Relaxed structures: WS2

Sheets with different numbers of (0001) layers were taken from layered WS2, stacked as in the bulk. Each sheet stands free in vacuum, and its atoms and in-plane lattice relaxed.

A sheet of WS2 (R3m), 1 layer, relaxed in rev-vdW-DF2 (Quantum ESPRESSO):
3
Lattice="3.1695 0 0 -1.5848 2.7449 0 0 0 16.1525" pbc="T T F"
S 0 1.83 6.499
W 1.585 0.915 8.076
S 0 1.83 9.654

A sheet of WS2 (R3m), 2 layers, relaxed in rev-vdW-DF2 (Quantum ESPRESSO):
6
Lattice="3.1712 0 0 -1.5856 2.7463 0 0 0 22.3334" pbc="T T F"
S 0 1.831 6.481
W 1.586 0.915 8.058
S 0 1.831 9.635
S 0 0 12.698
W 0 1.831 14.276
S 0 0 15.853

A sheet of WS2 (R3m), 3 layers, relaxed in rev-vdW-DF2 (Quantum ESPRESSO):
9
Lattice="3.1716 0 0 -1.5858 2.7467 0 0 0 28.5143" pbc="T T F"
S 0 1.831 6.469
W 1.586 0.916 8.046
S 0 1.831 9.623
S 0 0 12.68
W 0 1.831 14.259
S 0 0 15.836
S 1.586 0.916 18.89
W 0 0 20.468
S 1.586 0.916 22.045
